Relaxed structures: NbCu

In NbCu, one Nb atom in 16 was replaced by Sc or Ta. All runs used one cell of 32 atoms, in which the atoms and the lattice relaxed.

Sc substituting for Nb in NbCu (P63/mmc), 1 in 16, relaxed in PBEsol (VASP):
{"group": "P-6m2", "cell": {"a": 7.999, "c": 9.309}, "sites": [["Cu", "2h", "1/3", "2/3", 0.1242], ["Cu", "2h", "1/3", "2/3", 0.3761], ["Cu", "6n", 0.3293, 0.1646, 0.3749], ["Cu", "6n", 0.3383, 0.1691, 0.1261], ["Nb", "1b", 0, 0, 0.5], ["Nb", "2i", "2/3", "1/3", 0.2527], ["Nb", "3j", 0, 0.5, 0], ["Nb", "3k", 0.5014, 0.0027, 0.5], ["Nb", "6n", 0.1689, 0.3377, 0.2524], ["Sc", "1a", 0, 0, 0]]}

Ta substituting for Nb in NbCu (P63/mmc), 1 in 16, relaxed in PBEsol (VASP):
{"group": "P-6m2", "cell": {"a": 7.957, "c": 9.339}, "sites": [["Cu", "2h", "1/3", "2/3", 0.125], ["Cu", "2h", "1/3", "2/3", 0.3747], ["Cu", "6n", 0.3318, 0.1659, 0.1248], ["Cu", "6n", 0.3345, 0.1672, 0.3751], ["Nb", "1b", 0, 0, 0.5], ["Nb", "2i", "2/3", "1/3", 0.2483], ["Nb", "3j", 0.5002, 0.0005, 0], ["Nb", "3k", 0.0008, 0.5004, 0.5], ["Nb", "6n", 0.1662, 0.3323, 0.2497], ["Ta", "1a", 0, 0, 0]]}
